Relaxed structures: CoPdNi3

Films of CoPdNi3 with (11-20) faces were cut to different thicknesses. Each has the bulk's composition, and bare surfaces. The in-plane lattice was held at the bulk's, and all atoms relaxed.

CoPdNi3 (R3m), spin-polarized, relaxed in PBEsol:
{"group": "R3m", "cell": {"a": 2.539, "c": 30.611}, "sites": [["Co", "3a", 0, 0, 0.6012], ["Ni", "3a", 0, 0, 0.2047], ["Ni", "3a", 0, 0, 0.3957], ["Ni", "3a", 0, 0, 0.9984], ["Pd", "3a", 0, 0, 0.8001]]}

The (11-20) surface of CoPdNi3 (R3m), 3.8 Å film, spin-polarized, relaxed in r2SCAN:
15
Lattice="10.4088 0.0082 0 -0.6282 4.372 0 0 0 15.5395" pbc="T T F"
Pd 3.97 1.33 6.366
Ni 10.078 2.157 6.642
Ni 5.922 3.108 6.629
Ni 1.414 3.896 6.614
Co 8.273 0.455 6.684
Ni 6.167 0.906 7.77
Ni 1.776 1.721 7.77
Co 7.979 2.637 7.77
Pd 3.66 3.517 7.77
Ni 9.757 4.378 7.77
Co 8.273 0.455 8.856
Ni 10.078 2.157 8.897
Ni 5.922 3.108 8.911
Ni 1.414 3.896 8.925
Pd 3.97 1.33 9.174

The (11-20) surface of CoPdNi3 (R3m), 3.8 Å film, spin-polarized, relaxed in PBEsol:
15
Lattice="10.3084 0 0 -0.6256 4.3538 0 0 0 15.5395" pbc="T T F"
Pd 3.938 1.3 6.382
Ni 5.859 3.097 6.63
Ni 1.401 3.869 6.635
Co 8.189 0.463 6.677
Ni 9.974 2.154 6.651
Ni 6.117 0.915 7.77
Ni 1.765 1.687 7.77
Co 7.899 2.634 7.77
Pd 3.627 3.476 7.77
Ni 9.642 4.35 7.77
Co 8.189 0.463 8.863
Ni 9.974 2.154 8.889
Ni 5.859 3.097 8.909
Ni 1.401 3.869 8.904
Pd 3.938 1.3 9.157

The (11-20) surface of CoPdNi3 (R3m), 5.1 Å film, spin-polarized, relaxed in r2SCAN:
20
Lattice="10.4088 0.0082 0 -0.6282 4.372 0 0 0 16.8092" pbc="T T F"
Pd 3.977 1.32 6.274
Ni 10.062 2.168 6.709
Ni 5.908 3.129 6.696
Ni 1.408 3.873 6.661
Co 8.289 0.452 6.777
Ni 0.004 0.003 7.737
Ni 6.161 0.933 7.69
Ni 1.797 1.708 7.715
Co 7.964 2.627 7.717
Pd 3.645 3.503 7.688
Co 8.278 0.441 9.092
Pd 3.959 1.317 9.121
Ni -0.31 2.189 9.073
Ni 5.847 3.119 9.119
Ni 1.483 3.894 9.094
Co 7.975 2.638 10.032
Ni 6.222 0.943 10.113
Ni 1.722 1.687 10.148
Ni 9.748 4.354 10.1
Pd 3.663 3.506 10.535

The (11-20) surface of CoPdNi3 (R3m), 5.1 Å film, spin-polarized, relaxed in PBEsol:
20
Lattice="10.3084 0 0 -0.6256 4.3538 0 0 0 16.8092" pbc="T T F"
Pd 3.939 1.308 6.306
Ni 9.951 2.152 6.716
Ni 5.862 3.12 6.69
Ni 1.394 3.851 6.699
Co 8.211 0.45 6.754
Ni 6.121 0.934 7.697
Ni 1.762 1.672 7.718
Co 7.879 2.626 7.746
Pd 3.624 3.482 7.705
Ni 9.667 4.351 7.734
Co 8.192 0.449 9.063
Pd 3.937 1.305 9.104
Ni 9.979 2.174 9.075
Ni 5.808 3.11 9.112
Ni 1.449 3.849 9.091
Ni 6.175 0.943 10.119
Ni 1.707 1.674 10.11
Co 7.899 2.627 10.055
Ni 9.638 4.329 10.093
Pd 3.626 3.485 10.503

The (11-20) surface of CoPdNi3 (R3m), 6.3 Å film, spin-polarized, relaxed in r2SCAN:
25
Lattice="10.4088 0.0082 0 -0.6282 4.372 0 0 0 18.0789" pbc="T T F"
Pd 3.953 1.332 6.259
Co 8.297 0.451 6.745
Ni 10.06 2.171 6.714
Ni 5.949 3.108 6.683
Ni 1.39 3.89 6.659
Pd 3.658 3.518 7.616
Ni 6.186 0.911 7.726
Ni 1.77 1.709 7.74
Co 7.984 2.636 7.774
Ni 9.755 4.376 7.774
Co 8.244 0.457 9.039
Pd 3.97 1.328 9.039
Ni 10.097 2.166 9.039
Ni 5.899 3.1 9.039
Ni 1.435 3.891 9.039
Ni 1.77 1.709 10.339
Co 7.984 2.636 10.305
Ni 9.755 4.376 10.305
Ni 6.186 0.911 10.353
Pd 3.658 3.518 10.463
Co 8.297 0.451 11.334
Ni 10.06 2.171 11.365
Ni 5.949 3.108 11.396
Ni 1.39 3.89 11.42
Pd 3.953 1.332 11.819

The (11-20) surface of CoPdNi3 (R3m), 6.3 Å film, spin-polarized, relaxed in PBEsol:
25
Lattice="10.3084 0 0 -0.6256 4.3538 0 0 0 18.0789" pbc="T T F"
Pd 3.941 1.307 6.292
Co 8.218 0.447 6.746
Ni 9.948 2.165 6.721
Ni 5.891 3.089 6.684
Ni 1.373 3.878 6.686
Pd 3.623 3.481 7.632
Ni 6.135 0.905 7.733
Ni 1.747 1.7 7.742
Ni 10.273 0.001 7.784
Co 7.898 2.619 7.803
Co 8.164 0.453 9.039
Pd 3.934 1.303 9.039
Ni 9.992 2.16 9.039
Ni 5.827 3.087 9.039
Ni 1.418 3.881 9.039
Ni 10.273 0.001 10.295
Ni 6.135 0.905 10.346
Ni 1.747 1.7 10.337
Co 7.898 2.619 10.276
Pd 3.623 3.481 10.447
Co 8.218 0.447 11.333
Ni 9.948 2.165 11.358
Ni 5.891 3.089 11.395
Ni 1.373 3.878 11.393
Pd 3.941 1.307 11.787

The (11-20) surface of CoPdNi3 (R3m), 7.6 Å film, spin-polarized, relaxed in r2SCAN:
30
Lattice="10.4088 0.0082 0 -0.6282 4.372 0 0 0 19.3487" pbc="T T F"
Pd 3.976 1.329 6.21
Ni 10.06 2.172 6.731
Ni 5.943 3.103 6.686
Ni 1.38 3.902 6.674
Co 8.308 0.439 6.799
Pd 3.65 3.514 7.579
Ni 10.386 0.013 7.824
Ni 6.196 0.908 7.75
Ni 1.76 1.727 7.761
Co 7.979 2.626 7.804
Pd 3.972 1.326 8.971
Ni 5.882 3.118 9.042
Ni 1.436 3.886 9.047
Co 8.262 0.456 9.104
Ni 10.092 2.157 9.053
Co 7.948 2.642 10.244
Ni 6.196 0.932 10.307
Ni 1.75 1.7 10.301
Ni 9.778 4.343 10.296
Pd 3.658 3.512 10.378
Co 8.294 0.44 11.545
Ni 10.072 2.199 11.524
Ni 5.882 3.094 11.598
Ni 1.446 3.913 11.587
Pd 3.964 1.328 11.77
Co 7.994 2.625 12.55
Ni 9.746 4.358 12.617
Ni 6.257 0.917 12.663
Ni 1.694 1.716 12.675
Pd 3.662 3.516 13.138

The (11-20) surface of CoPdNi3 (R3m), 7.6 Å film, spin-polarized, relaxed in PBEsol:
30
Lattice="10.3084 0 0 -0.6256 4.3538 0 0 0 19.3487" pbc="T T F"
Pd 3.949 1.31 6.249
Ni 9.951 2.166 6.747
Ni 5.892 3.086 6.687
Ni 1.365 3.886 6.697
Co 8.221 0.439 6.783
Pd 3.623 3.483 7.601
Ni 10.273 0 7.825
Ni 6.146 0.908 7.766
Ni 1.74 1.706 7.771
Co 7.896 2.618 7.81
Pd 3.934 1.304 8.98
Co 8.188 0.447 9.083
Ni 9.971 2.158 9.075
Ni 5.833 3.09 9.057
Ni 1.416 3.877 9.058
Ni 6.146 0.913 10.291
Ni 1.729 1.701 10.291
Co 7.876 2.624 10.266
Ni 9.658 4.335 10.274
Pd 3.621 3.481 10.369
Co 8.208 0.441 11.539
Ni 9.96 2.177 11.523
Ni 5.833 3.085 11.582
Ni 1.427 3.883 11.578
Pd 3.935 1.306 11.747
Co 7.908 2.616 12.566
Ni 9.638 4.343 12.602
Ni 6.205 0.909 12.662
Ni 1.678 1.709 12.651
Pd 3.636 3.486 13.1
